Crystal record: SbGaAl6N8 (Pm)

SbGaAl6N8 was built from InGaAl6N8 (Pm; itself made from GaAl3N4 by substitution) by replacing In by Sb.

Structure relaxed by PBEsol in the program VASP. Relaxed separately: the machine-learned potential PET-OMAD-S.

Computing times, on virtual CPUs of a shared server
Method | k-points | One run
PBEsol (VASP) | 5×9×3 | 4.7 min on 1 CPU
r2SCAN+rVV10 (VASP) | 5×9×3 | 6.4 min on 2 CPUs
PET-OMAD-S | n/a | under 1 s on 1 CPU
One run is the wall time to compute the 16-atom cell from scratch, at fixed geometry with those k-points, plus any analysis of its bands, orbitals and charges, which differs between methods.

The density of states is a broadened average over interpolated bands, and can be 20% or more from the value at the Fermi level itself.

The crystal is monoclinic (Pm). Its primitive cell in POSCAR format:
SbGaAl6N8
1.0
0 -0.1101 5.5248
3.131 0 0
0 10.4834 -0.1898
N Al Ga Sb
8 6 1 1
Direct
0.3003 0 0.9753
0.8142 0.5 0.9372
0.1571 0.5 0.6744
0.7304 0 0.6659
0.342 0 0.4424
0.8368 0.5 0.4291
0.1458 0.5 0.1977
0.6644 0 0.1882
0.845 0.5 0.7465
0.1375 0.5 0.0167
0.6477 0 0.0048
0.8252 0.5 0.25
0.1673 0.5 0.4892
0.6829 0 0.4885
0.329 0 0.2505
0.3744 0 0.7602

Property | PBEsol | PET-OMAD-S
Formation energy (eV/atom) | −1.019 | −0.996
Volume per atom (Å³) | 11.33 | 11.35
Density of states within 0.4 eV of E_F (states/eV per atom) | 0.07 | n/a

It has no band gap in PBEsol.

At 0 K, PET-OMAD-S finds almost no stiffness against one strain.